Relaxed structures: Cd2Hg2ZnS5

Films of Cd2Hg2ZnS5 with (010) faces were cut to different thicknesses. Each has the bulk's composition, and bare surfaces. Indices refer to the conventional cell of the ordered crystal (Cm). The in-plane lattice was held at the bulk's, and all atoms relaxed.

The (010) surface of Cd2Hg2ZnS5 (Cm), 4.1 Å film, relaxed in HSE06:
20
Lattice="12.3355 0.0077 0 -2.7804 9.671 0 0 0 15.0258" pbc="T T F"
S 5.366 2.498 6.202
S 1.078 8.318 6.197
S -0.138 4.328 6.434
S 6.633 6.513 6.389
S 10.656 0.465 6.466
Hg 3.596 0.974 7.049
Cd 4.988 4.78 7.07
Cd -0.482 6.658 7.189
Zn 6.334 8.626 7.2
Hg 10.439 2.815 7.298
Hg 2.881 7.647 7.728
Cd 7.076 1.827 7.837
Zn 1.556 3.787 7.826
Hg 8.374 5.814 7.977
Cd -2.57 9.612 7.956
S 1.856 1.674 8.636
S 3.098 5.297 8.56
S 4.64 9.167 8.591
S 8.636 3.486 8.829
S 10.143 7.337 8.823

The (010) surface of Cd2Hg2ZnS5 (Cm), 4.1 Å film, relaxed in PBEsol:
20
Lattice="12.2302 0.0001 0 -2.7626 9.5719 0 0 0 15.0258" pbc="T T F"
S 5.315 2.474 6.192
S 1.06 8.233 6.192
S 10.567 0.441 6.439
S -0.129 4.282 6.437
S 6.564 6.449 6.363
Hg 3.561 0.967 7.08
Cd 4.945 4.731 7.094
Cd -0.477 6.59 7.216
Zn 6.275 8.533 7.202
Hg 10.347 2.766 7.308
Hg 2.851 7.552 7.718
Cd 7.019 1.804 7.81
Zn 1.541 3.747 7.824
Hg 8.295 5.753 7.946
Cd -2.551 9.517 7.932
S 3.071 5.227 8.587
S 4.604 9.068 8.589
S 1.831 1.663 8.663
S 8.556 3.447 8.834
S 10.049 7.26 8.834

The (010) surface of Cd2Hg2ZnS5 (Cm), 4.1 Å film, relaxed in r2SCAN:
20
Lattice="12.3479 -0.0004 0 -2.7896 9.6539 0 0 0 15.0258" pbc="T T F"
S 5.375 2.49 6.199
S 1.061 8.309 6.179
S -0.124 4.306 6.441
S 6.62 6.507 6.367
S 10.657 0.449 6.457
Hg 3.595 0.982 7.079
Cd 4.993 4.767 7.091
Cd -0.472 6.637 7.204
Zn 6.339 8.603 7.197
Hg 10.445 2.803 7.326
Hg 2.876 7.63 7.7
Cd 7.096 1.81 7.822
Zn 1.56 3.776 7.829
Hg 8.374 5.808 7.947
Cd -2.576 9.594 7.934
S 3.088 5.276 8.569
S 4.656 9.133 8.584
S 1.841 1.681 8.659
S 8.63 3.482 8.847
S 10.154 7.317 8.827

The (010) surface of Cd2Hg2ZnS5 (Cm), 6.1 Å film, relaxed in HSE06:
30
Lattice="12.3355 0.0077 0 -2.7804 9.671 0 0 0 17.0515" pbc="T T F"
S 5.483 2.492 6.332
S 6.683 6.499 6.344
S 1.32 8.257 6.283
S 10.776 0.344 6.37
S 0.117 4.281 6.472
Hg 3.641 0.953 6.827
Hg 10.585 2.737 6.833
Cd 4.916 4.84 6.798
Cd -0.472 6.646 6.81
Zn 6.274 8.65 6.943
Cd 12.143 0.012 8.526
S 1.844 1.58 8.526
Cd 6.744 2.032 8.526
S 8.801 3.508 8.526
Zn 1.221 3.887 8.526
S 3.146 5.298 8.526
Hg 7.903 5.925 8.526
S 10.15 7.27 8.526
Hg 2.454 7.81 8.526
S 4.693 9.214 8.526
Zn 6.274 8.65 10.108
Hg 3.641 0.953 10.225
Hg 10.585 2.737 10.219
Cd -0.472 6.646 10.242
Cd 4.916 4.84 10.254
S 0.117 4.281 10.579
S 10.776 0.344 10.681
S 5.483 2.492 10.719
S 6.683 6.499 10.708
S 1.32 8.257 10.769

The (010) surface of Cd2Hg2ZnS5 (Cm), 6.1 Å film, relaxed in PBEsol:
30
Lattice="12.2302 0.0001 0 -2.7626 9.5719 0 0 0 17.0515" pbc="T T F"
S 5.451 2.455 6.332
S 6.627 6.438 6.332
S 1.321 8.171 6.274
S 10.68 0.321 6.372
S 0.136 4.229 6.481
Hg 3.605 0.942 6.879
Hg 10.496 2.7 6.888
Cd 4.896 4.78 6.853
Cd -0.445 6.575 6.865
Zn 6.22 8.552 6.991
Cd 12.009 0.006 8.526
S 1.797 1.573 8.526
Cd 6.662 2.006 8.526
S 8.699 3.481 8.526
Zn 1.196 3.855 8.526
S 3.104 5.237 8.526
Hg 7.795 5.883 8.526
S 10.046 7.19 8.526
Hg 2.401 7.731 8.526
S 4.633 9.114 8.526
Zn 6.22 8.552 10.061
Hg 3.605 0.942 10.172
Hg 10.496 2.7 10.163
Cd 4.896 4.78 10.199
Cd -0.445 6.575 10.187
S 0.136 4.229 10.57
S 10.68 0.321 10.679
S 5.451 2.455 10.719
S 6.627 6.438 10.72
S 1.321 8.171 10.778

The (010) surface of Cd2Hg2ZnS5 (Cm), 6.1 Å film, relaxed in r2SCAN:
30
Lattice="12.3479 -0.0004 0 -2.7896 9.6539 0 0 0 17.0515" pbc="T T F"
S 5.503 2.485 6.328
S 6.675 6.5 6.326
S 1.325 8.242 6.261
S 10.772 0.318 6.368
S 0.14 4.269 6.48
Cd 4.925 4.828 6.821
Cd -0.461 6.632 6.834
Hg 3.648 0.958 6.852
Hg 10.616 2.716 6.857
Zn 6.273 8.627 6.97
S 1.82 1.583 8.526
Cd 6.753 2.021 8.526
S 8.801 3.509 8.526
Zn 1.223 3.88 8.526
S 3.133 5.278 8.526
Hg 7.865 5.915 8.526
S 10.151 7.243 8.526
Hg 2.409 7.804 8.526
S 4.691 9.186 8.526
Cd 9.348 9.649 8.526
Zn 6.273 8.627 10.081
Hg 3.648 0.958 10.199
Hg 10.616 2.716 10.194
Cd 4.925 4.828 10.23
Cd -0.461 6.632 10.217
S 0.14 4.269 10.572
S 10.772 0.318 10.683
S 5.503 2.485 10.724
S 6.675 6.5 10.725
S 1.325 8.242 10.791

The (010) surface of Cd2Hg2ZnS5 (Cm), 8.1 Å film, relaxed in HSE06:
40
Lattice="12.3355 0.0077 0 -2.7804 9.671 0 0 0 19.0773" pbc="T T F"
S 1.283 8.319 6.233
S 10.767 0.369 6.32
S 5.451 2.447 6.259
S 6.621 6.509 6.274
S 0.098 4.292 6.464
Cd 4.962 4.771 6.907
Hg 3.596 0.982 7.004
Hg 10.589 2.742 6.966
Cd -0.394 6.657 6.957
Zn 6.35 8.641 7.043
Hg 8.115 5.838 8.137
Hg 2.692 7.762 8.208
Cd 6.804 1.945 8.312
Cd 12.221 0.027 8.35
Zn 1.275 3.868 8.417
S 1.862 1.596 8.644
S 8.819 3.46 8.605
S 3.191 5.27 8.589
S 10.186 7.281 8.603
S 4.79 9.183 8.625
S 6.639 6.436 10.433
S 10.749 0.439 10.488
S 5.408 2.442 10.474
S 0.012 4.344 10.452
S 1.261 8.292 10.472
Cd 4.663 4.859 10.727
Zn 6.052 8.707 10.66
Cd -0.754 6.777 10.766
Hg 3.337 0.999 10.94
Hg 10.25 2.93 10.87
Zn 1.573 3.802 12.034
Cd 7.164 1.825 12.12
Hg 8.374 5.822 12.073
Hg 3.031 7.574 12.112
Cd -2.596 9.602 12.17
S 4.876 9.131 12.613
S 1.844 1.669 12.803
S 8.841 3.488 12.844
S 3.209 5.2 12.757
S 10.228 7.286 12.818

The (010) surface of Cd2Hg2ZnS5 (Cm), 8.1 Å film, relaxed in PBEsol:
40
Lattice="12.2302 0.0001 0 -2.7626 9.5719 0 0 0 19.0773" pbc="T T F"
S 1.274 8.23 6.24
S 10.672 0.346 6.328
S 5.411 2.422 6.271
S 6.555 6.446 6.277
S 0.117 4.24 6.489
Hg 10.51 2.699 7.03
Cd 4.938 4.718 6.983
Cd -0.369 6.582 7.029
Hg 3.578 0.963 7.058
Zn 6.3 8.541 7.092
Hg 8.012 5.792 8.167
Hg 2.648 7.681 8.234
Cd 6.736 1.918 8.318
Cd 12.105 0.022 8.351
Zn 1.254 3.832 8.438
S 8.73 3.425 8.628
S 3.149 5.207 8.619
S 10.089 7.202 8.626
S 4.744 9.085 8.642
S 1.834 1.585 8.668
S 0.01 4.299 10.435
S 6.568 6.371 10.41
S 1.234 8.211 10.449
S 10.645 0.421 10.459
S 5.355 2.416 10.452
Zn 5.988 8.618 10.639
Cd 4.608 4.808 10.726
Hg 10.145 2.895 10.844
Cd -0.761 6.704 10.76
Hg 3.278 1.006 10.911
Cd 7.127 1.796 12.048
Zn 1.566 3.755 11.986
Hg 8.312 5.749 12.019
Hg 3.014 7.484 12.047
Cd -2.558 9.504 12.095
S 4.851 9.026 12.588
S 3.175 5.132 12.75
S 1.821 1.66 12.8
S 8.77 3.444 12.837
S 10.145 7.208 12.806

The (010) surface of Cd2Hg2ZnS5 (Cm), 8.1 Å film, relaxed in r2SCAN:
40
Lattice="12.3479 -0.0004 0 -2.7896 9.6539 0 0 0 19.0773" pbc="T T F"
S 1.27 8.319 6.216
S 10.768 0.351 6.316
S 5.459 2.438 6.258
S 6.591 6.514 6.253
S 0.115 4.277 6.486
Cd 4.971 4.752 6.949
Hg 10.609 2.723 7.02
Cd -0.371 6.643 7.003
Hg 3.596 0.994 7.065
Zn 6.361 8.623 7.065
Hg 8.112 5.805 8.077
Hg 2.711 7.745 8.159
Cd 12.23 0.015 8.341
Cd 6.808 1.935 8.31
Zn 1.274 3.856 8.429
S 8.818 3.452 8.639
S 3.176 5.249 8.608
S 10.183 7.253 8.612
S 4.803 9.163 8.629
S 1.842 1.601 8.682
S 0.024 4.336 10.448
S 6.622 6.428 10.395
S 1.249 8.279 10.438
S 10.745 0.422 10.469
S 5.404 2.427 10.465
Zn 6.053 8.683 10.648
Cd 4.661 4.842 10.737
Cd -0.761 6.762 10.768
Hg 10.28 2.917 10.918
Hg 3.333 0.978 11
Zn 1.582 3.796 12.012
Hg 8.376 5.821 12.013
Cd 7.198 1.816 12.074
Hg 3.04 7.55 12.057
Cd -2.598 9.579 12.128
S 4.894 9.104 12.592
S 1.812 1.687 12.825
S 3.199 5.178 12.762
S 10.238 7.264 12.82
S 8.838 3.492 12.862
